Crystal record: GeInGaS4 (I-4m2)

GeInGaS4 was built from GeBiSbTe4 (I-4m2; itself made from GeSb2Te4 by substitution) by replacing Sb by Ga, then replacing Te by S, then replacing Bi by In.

Method
The geometry is from PBE (VASP, 500 eV cutoff) under symmetry constraints. Values from the machine-learned potential PET-MAD-S 1.6 follow a separate relaxation.

Computing times, on virtual CPUs of a shared server
Method | k-points | One run
PBE (VASP) | 10×10×10 | 2.8 min on 4 CPUs
r2SCAN (VASP) | 10×10×10 | 8 min on 6 CPUs
PET-MAD-S 1.6 | n/a | under 1 s on 1 CPU
One run is the wall time to compute the 7-atom cell from scratch, at fixed geometry with those k-points, plus any analysis of its bands, orbitals and charges, which differs between methods.

A machine-learned potential finds that this structure, once disturbed, distorts and gains at least 121 meV per atom. The density of states is a broadened average over interpolated bands, and can be 20% or more from the value at the Fermi level itself. The formation energy's elemental references include the S8 molecule.

Structure
data_GeInGaS4
_symmetry_space_group_name_H-M 'I-4m2'
_symmetry_Int_Tables_number 119
_cell_length_a 5.365
_cell_length_b 5.365
_cell_length_c 10.082
_cell_angle_alpha 90
_cell_angle_beta 90
_cell_angle_gamma 90
loop_
_atom_site_label
_atom_site_fract_x
_atom_site_fract_y
_atom_site_fract_z
Ge1 0 0 0
Ga1 0 0 0.5
S1 0 0.5 0.0004
S2 0 0 0.2623
In1 0.5 0 0.25

Properties
Property | PBE | PET-MAD-S 1.6
Formation energy (eV/atom) | −0.297 | −0.446
Volume per atom (Å³) | 20.73 | 20.17
Density of states at E_F (states/eV per atom) | 0.19 | n/a

It has no band gap in PBE.

Stability
At 0 K, PET-MAD-S 1.6 finds it unstable, with imaginary vibration at the zone centre (down to 155i cm⁻¹).